Relaxed structures: In2Ga2P3Sb

In In2Ga2P3Sb, one Sb atom in 4 was replaced by As or Se. All runs used one cell of 32 atoms, in which the atoms and the lattice relaxed.

In2Ga2P3Sb (Pm), relaxed in r2SCAN (VASP):
{"group": "Pm", "cell": {"a": 7.173, "b": 4.114, "c": 7.224, "beta": 109.29}, "sites": [["Ga", "1a", 0.5031, 0, 0.4997], ["Ga", "1b", 0.992, 0.5, 0.4816], ["In", "1a", 0.9858, 0, 0.0196], ["In", "1b", 0.5203, 0.5, 0.0081], ["P", "1a", 0.1293, 0, 0.3901], ["P", "1a", 0.6178, 0, 0.8556], ["P", "1b", 0.6305, 0.5, 0.3864], ["Sb", "1b", 0.1211, 0.5, 0.8589]]}

In2Ga2P3Sb (Pm), relaxed in PBEsol (VASP):
{"group": "Pm", "cell": {"a": 7.151, "b": 4.09, "c": 7.2, "beta": 109.3}, "sites": [["Ga", "1a", 0.5032, 0, 0.4992], ["Ga", "1b", 0.9914, 0.5, 0.4794], ["In", "1a", 0.9853, 0, 0.0206], ["In", "1b", 0.5205, 0.5, 0.0094], ["P", "1a", 0.1304, 0, 0.391], ["P", "1a", 0.6176, 0, 0.8556], ["P", "1b", 0.6306, 0.5, 0.3871], ["Sb", "1b", 0.1211, 0.5, 0.8578]]}

As substituting for Sb in In2Ga2P3Sb (Pm), 1 in 4, relaxed in r2SCAN (VASP):
32
Lattice="4.8061 0 6.7455 -2.375 8.1899 6.7256 -2.375 -8.1899 6.7256" pbc="T T T"
P 0.105 0.01 2.615
Sb -1.082 -2.085 5.917
P 2.266 0.008 5.863
As -1.054 2.047 5.917
Ga 1.339 -2.072 6.784
Ga 1.223 2.047 6.765
In 4.581 0.021 6.875
P 1.148 -6.142 9.223
P 1.15 -2.052 9.221
P 1.15 2.047 9.228
P 1.15 6.147 9.221
P -2.27 -4.105 9.341
P -2.227 0.021 9.257
P -2.227 4.074 9.257
In 3.612 -2.083 9.959
Ga 0.03 -4.094 10.076
Ga 0.039 0.007 10.079
In 3.597 2.047 10.094
Ga 0.039 4.088 10.079
P -0.109 -4.103 12.589
Sb -3.457 -2.01 12.642
P -0.014 0.018 12.589
P -0.014 4.077 12.589
Sb -3.451 2.047 12.651
Ga -1.036 -2.023 13.51
In 2.358 0.082 13.501
Ga -1.028 2.047 13.512
In 2.358 4.013 13.501
In 2.206 -4.116 13.601
In 1.237 -2.012 16.685
In 1.233 2.047 16.698
Ga -2.345 0 16.802

As substituting for Sb in In2Ga2P3Sb (Pm), 1 in 4, relaxed in PBEsol (VASP):
32
Lattice="4.7915 0 6.7217 -2.3617 8.1587 6.6976 -2.3617 -8.1587 6.6976" pbc="T T T"
P 0.107 0.009 2.606
P 2.256 0.007 5.839
Sb -1.072 -2.083 5.89
As -1.044 2.04 5.888
Ga 1.227 2.04 6.74
Ga 1.344 -2.067 6.762
In 4.562 0.023 6.851
P 1.146 -6.119 9.19
P 1.148 -2.042 9.187
P -2.211 0.021 9.219
P 1.149 2.04 9.193
P -2.211 4.058 9.219
P 1.148 6.122 9.187
P -2.254 -4.088 9.304
In 3.601 -2.075 9.917
Ga 0.038 -4.078 10.04
Ga 0.047 0.008 10.045
In 3.584 2.04 10.048
Ga 0.047 4.071 10.045
P -0.106 -4.086 12.536
P -0.006 0.018 12.539
P -0.006 4.061 12.539
Sb -3.433 -1.997 12.588
Sb -3.426 2.04 12.596
In 2.357 0.079 13.447
In 2.357 4 13.447
In 2.2 -4.103 13.548
Ga -1.018 -2.013 13.459
Ga -1.01 2.04 13.462
In 1.24 -2.004 16.615
In 1.234 2.04 16.628
Ga -2.324 -0.002 16.737

Se substituting for Sb in In2Ga2P3Sb (Pm), 1 in 4, relaxed in r2SCAN (VASP):
32
Lattice="4.8107 0 6.7646 -2.3766 8.2313 6.7441 -2.3766 -8.2313 6.7441" pbc="T T T"
P 0.1 -0.007 2.638
Sb -1.058 -2.088 5.923
P 2.266 -0.002 5.88
Se -1.039 2.058 5.93
Ga 1.368 -2.088 6.823
Ga 1.356 2.058 6.813
In 4.599 0.007 6.894
P 1.132 -6.173 9.248
P 1.137 -2.073 9.25
P 1.137 6.189 9.25
P -2.23 0.043 9.278
P 1.125 2.058 9.263
P -2.23 4.072 9.278
P -2.277 -4.109 9.382
In 3.6 -2.113 9.974
In 3.598 2.058 10.017
Ga 0.036 -4.124 10.114
Ga 0.044 -0.009 10.107
Ga 0.044 4.124 10.107
P -0.111 -4.113 12.624
P -0.034 0.035 12.611
P -0.034 4.081 12.611
Sb -3.434 -2.028 12.667
Sb -3.461 2.058 12.696
In 2.222 -4.123 13.639
Ga -1.009 -2.028 13.567
In 2.317 0.019 13.55
Ga -1.029 2.058 13.56
In 2.317 4.096 13.55
In 1.224 -2.003 16.718
In 1.207 2.058 16.755
Ga -2.341 0.009 16.858

Se substituting for Sb in In2Ga2P3Sb (Pm), 1 in 4, relaxed in PBEsol (VASP):
32
Lattice="4.794 0 6.7367 -2.361 8.1929 6.7111 -2.361 -8.1929 6.7111" pbc="T T T"
P 0.103 -0.009 2.631
Sb -1.047 -2.088 5.891
P 2.254 -0.004 5.851
Se -1.025 2.048 5.9
Ga 1.372 -2.081 6.792
Ga 1.355 2.048 6.787
In 4.572 0.009 6.871
P 1.133 -6.145 9.208
P 1.136 -2.064 9.207
P -2.209 0.045 9.232
P 1.123 2.048 9.224
P -2.209 4.051 9.232
P 1.136 6.16 9.207
P -2.258 -4.087 9.342
In 3.589 -2.107 9.923
In 3.586 2.048 9.973
Ga 0.047 -4.106 10.07
Ga 0.055 -0.011 10.064
Ga 0.055 4.108 10.064
P -0.107 -4.092 12.562
Sb -3.408 -2.009 12.602
P -0.027 0.034 12.551
Sb -3.435 2.048 12.637
P -0.027 4.062 12.551
Ga -0.989 -2.016 13.504
In 2.319 0.019 13.483
Ga -1.01 2.048 13.501
In 2.319 4.077 13.483
In 2.211 -4.106 13.582
In 1.228 -1.989 16.634
In 1.213 2.048 16.676
Ga -2.314 0.009 16.781
